Relaxed structures: Pd2InF8

In Pd2InF8, one F atom in 24 (site 3 of 3) was replaced by O, S or Cl. All runs used one cell of 33 atoms, in which the atoms and the lattice relaxed.

Pd2InF8 (C2/m), relaxed in PBEsol:
{"group": "C2/m", "cell": {"a": 9.116, "b": 6.819, "c": 4.946, "beta": 97.22}, "sites": [["F", "4i", 0.0928, 0.5, 0.7334], ["F", "4i", 0.1657, 0, 0.7492], ["F", "8j", 0.1179, 0.2115, 0.2455], ["In", "2a", 0, 0, 0], ["Pd", "4i", 0.1171, 0.5, 0.2461]]}

Pd2InF8 (C2/m), relaxed in HSEsol:
{"group": "C2/m", "cell": {"a": 8.986, "b": 6.818, "c": 4.945, "beta": 98.41}, "sites": [["F", "4i", 0.0952, 0.5, 0.7278], ["F", "4i", 0.1688, 0, 0.7625], ["F", "8j", 0.1137, 0.2149, 0.2441], ["In", "2a", 0, 0, 0], ["Pd", "4i", 0.114, 0.5, 0.2462]]}

Pd2InF8 (C2/m), relaxed in HSE06:
{"group": "C2/m", "cell": {"a": 9.125, "b": 6.872, "c": 5.045, "beta": 97.45}, "sites": [["F", "4i", 0.0928, 0.5, 0.7273], ["F", "4i", 0.17, 0, 0.7663], ["F", "8j", 0.1123, 0.2144, 0.2399], ["In", "2a", 0, 0, 0], ["Pd", "4i", 0.114, 0.5, 0.244]]}

O substituting for F (site 3 of 3) in Pd2InF8 (C2/m), 1 in 24, relaxed in r2SCAN:
33
Lattice="0.024 -6.8042 0.0463 -4.1504 3.4527 -4.7636 9.5431 0.0001 -5.1266" pbc="T T T"
F 6.314 2.024 -8.771
F 6.33 -1.929 -8.71
Pd 6.293 0.048 -8.715
F 3.81 -3.405 -8.56
F 4.378 0.033 -8.433
F 5.94 0.038 -6.251
F 2.051 -0.083 -6.161
F 6.689 -3.37 -6.138
Pd -0.596 -3.293 -6.097
F 4.069 -1.984 -6.078
Pd 4.016 -0.006 -6.111
F -0.615 1.562 -6.119
F 4.011 -4.831 -6.045
F -0.519 -1.334 -6.017
F 1.403 -3.372 -5.696
In 5.034 -3.417 -4.901
In 0.458 0.183 -4.821
F 5.993 -4.858 -3.756
F -0.512 -3.467 -3.825
Pd 1.415 -3.425 -3.689
F 5.935 -1.987 -3.684
F 1.312 -1.385 -3.719
Pd 5.964 -0.02 -3.732
F -1.294 0.059 -3.715
O 1.554 -5.299 -3.641
F 3.393 -3.334 -3.617
F 4.015 0.014 -3.599
F 1.073 -3.428 -1.69
F 1.546 0.055 -1.391
Pd -0.888 -3.407 -1.252
F -0.897 -1.445 -1.283
F -0.949 -5.366 -1.186
In -0.034 0.001 -0.052

O substituting for F (site 3 of 3) in Pd2InF8 (C2/m), 1 in 24, relaxed in PBEsol:
33
Lattice="0.0273 -6.761 0.0441 -4.316 3.4297 -4.9018 9.5304 -0.005 -4.9361" pbc="T T T"
Pd 6.134 0.046 -8.67
F 6.145 2.015 -8.709
F 3.579 -3.387 -8.579
F 6.162 -1.923 -8.65
F 4.229 0.032 -8.4
F 5.853 0.043 -6.181
F -0.736 1.53 -6.159
Pd -0.706 -3.287 -6.114
F -0.63 -1.332 -6.053
F 1.979 -0.098 -6.148
F 3.933 -4.798 -5.987
F 6.654 -3.348 -6.033
F 3.997 -1.982 -6.028
Pd 3.936 -0.01 -6.043
F 1.269 -3.364 -5.736
In 4.966 -3.398 -4.826
In 0.355 0.172 -4.834
F -0.605 -3.441 -3.9
F -1.44 0.06 -3.776
F 5.941 -4.819 -3.652
Pd 1.332 -3.411 -3.698
F 1.22 -1.389 -3.709
O 1.458 -5.281 -3.642
F 3.313 -3.321 -3.558
F 5.87 -1.974 -3.587
Pd 5.898 -0.016 -3.649
F 3.96 0.026 -3.472
F 1.027 -3.408 -1.658
F 1.603 0.062 -1.362
Pd -0.908 -3.383 -1.255
F -0.906 -1.427 -1.308
F -0.96 -5.337 -1.217
In -0.029 0.005 -0.065

Cl substituting for F (site 3 of 3) in Pd2InF8 (C2/m), 1 in 24, relaxed in r2SCAN:
33
Lattice="0.0204 -6.9353 0.0214 -4.1531 3.4975 -4.8012 9.5972 -0.0105 -5.2223" pbc="T T T"
In 5.466 -3.455 -9.951
F 6.437 -1.966 -8.841
Pd 6.382 0.015 -8.791
F 6.301 1.991 -8.76
F 3.85 -3.376 -8.673
F 4.445 -0.027 -8.62
F 6.662 -3.532 -6.376
F 1.42 -3.409 -6.391
F 5.945 0.024 -6.385
F 4.087 -1.992 -6.297
F 8.582 -1.47 -6.299
F 2.018 -0.053 -6.342
Pd 4 -0.009 -6.308
F -0.474 1.469 -6.227
F 3.983 1.983 -6.228
Pd -0.491 -3.5 -6.112
F -0.581 -1.518 -6.083
In 5.025 -3.465 -5.12
In 0.365 -0.005 -5.051
F 5.92 -4.968 -3.96
F 6.073 -2.007 -4.018
F 4.088 -0.114 -3.902
Pd 6.007 -0.022 -3.942
F 3.441 -3.26 -3.827
F 1.375 -1.35 -3.842
Pd 1.448 -3.324 -3.709
F -1.245 0.077 -3.717
F -0.483 -3.373 -3.491
Cl 1.618 -5.519 -3.443
F 0.975 -3.36 -1.214
F -0.868 -5.439 -1.096
Pd -0.952 -3.447 -1.13
F 1.675 -0.231 -1.109

Cl substituting for F (site 3 of 3) in Pd2InF8 (C2/m), 1 in 24, relaxed in PBEsol:
33
Lattice="0.0179 -6.8823 0.043 -4.24 3.4835 -4.9625 9.5596 0.0093 -5.1771" pbc="T T T"
In 5.358 -3.391 -10.012
F 6.317 -1.911 -8.874
Pd 6.255 0.06 -8.851
F 3.699 -3.324 -8.763
F 6.175 2.024 -8.8
F 4.321 0.012 -8.643
F 1.337 -3.353 -6.631
F 6.634 -3.475 -6.375
F 4.017 -1.966 -6.376
F 1.961 -0.033 -6.436
Pd 3.931 0.01 -6.381
F 5.874 0.046 -6.425
F -0.502 1.476 -6.356
Pd 8.608 -3.417 -6.256
F 3.913 1.993 -6.319
Pd -0.533 -3.444 -6.213
F -0.646 -1.472 -6.212
F 8.56 -1.436 -6.233
In 4.954 -3.416 -5.161
In 0.304 0.015 -5.123
F 4.044 -0.052 -4.065
F 5.892 -4.886 -3.985
F 6.002 -1.966 -4.042
Pd 5.959 0.014 -4.001
F 3.339 -3.242 -3.896
F 1.277 -1.369 -3.918
Pd 1.354 -3.337 -3.752
F -1.341 0.113 -3.814
Cl 1.535 -5.511 -3.429
F -0.547 -3.383 -3.436
F -0.887 -5.41 -1.053
F 0.965 -3.36 -1.127
F 1.729 -0.212 -1.038

Cl substituting for F (site 3 of 3) in Pd2InF8 (C2/m), 1 in 24, relaxed in HSEsol:
33
Lattice="0.0196 -6.8936 0.0413 -4.1027 3.4897 -4.8841 9.4796 0.0051 -5.3001" pbc="T T T"
In 5.401 -3.399 -10.098
F 6.284 -1.893 -8.977
Pd 6.238 0.054 -8.963
F 3.737 -3.316 -8.899
F 6.168 1.998 -8.93
F 4.362 0.011 -8.638
F 1.432 -3.383 -6.564
F 5.92 0.054 -6.513
F 4.114 -1.944 -6.362
F 8.542 -1.472 -6.379
F 6.64 -3.508 -6.35
F 2.071 -0.047 -6.328
Pd 4.026 0.004 -6.349
F -0.4 1.499 -6.314
F 3.994 1.958 -6.298
Pd -0.428 -3.456 -6.189
F -0.504 -1.507 -6.199
In 4.963 -3.429 -5.174
In 0.365 0.01 -5.132
F 5.932 -1.945 -4.08
F 5.784 -4.937 -4.002
F 3.323 -3.243 -3.969
Pd 5.869 0.004 -4.035
F 1.269 -1.376 -3.915
F 3.988 -0.089 -3.919
F -1.306 0.09 -3.911
Pd 1.365 -3.322 -3.769
Cl 1.541 -5.494 -3.458
F -0.513 -3.372 -3.47
F 1.003 -3.34 -1.298
F -0.8 -5.385 -1.089
Pd -0.88 -3.43 -1.115
F 1.718 -0.17 -1.044
